Ag4In7Sn (P-43m)

Ag4In7Sn was modelled from Au4In7Sn (P-43m; itself made from AuIn2 by substitution) by replacing Au by Ag.

The geometry is from PBE (Quantum ESPRESSO, 60 Ry cutoff) under symmetry constraints. Values from the machine-learned potential MACE-MPA-0 follow a separate relaxation.

Computing times, on virtual CPUs of a shared server
Method | k-points | One run
PBE (Quantum ESPRESSO) | 5×5×5 | 2.9 min on 8 CPUs
r2SCAN+D3(BJ) (VASP) | 5×5×5 | not given
MACE-MPA-0 | n/a | under 1 s on 1 CPU
One run is the wall time to compute the 12-atom cell from scratch, at fixed geometry with those k-points, plus any analysis of its bands, orbitals and charges, which differs between methods.

The density of states is a broadened average over interpolated bands, and can be 20% or more from the value at the Fermi level itself.

data_Ag4In7Sn
_symmetry_space_group_name_H-M 'P-43m'
_symmetry_Int_Tables_number 215
_cell_length_a 6.689
_cell_length_b 6.689
_cell_length_c 6.689
_cell_angle_alpha 90
_cell_angle_beta 90
_cell_angle_gamma 90
loop_
_atom_site_label
_atom_site_fract_x
_atom_site_fract_y
_atom_site_fract_z
In1 0 0 0
In2 0 0.5 0.5
In3 0 0 0.5
Sn1 0.5 0.5 0.5
Ag1 0.2503 0.2503 0.2503

At 0 K, local-orbital LDA in the program SIESTA finds no imaginary vibration at the zone centre.

Property | PBE | MACE-MPA-0
Formation energy (eV/atom) | −0.026 | −0.032
Volume per atom (Å³) | 24.93 | 25.41
Bulk modulus (GPa) | n/a | 43
Density of states within 0.4 eV of E_F (states/eV per atom) | 0.40 | n/a
Highest phonon at Γ (cm⁻¹) | n/a | 129

It has no band gap in PBE. Local-orbital LDA in the program SIESTA disagrees on the highest TO phonon at Γ, giving 168 cm⁻¹.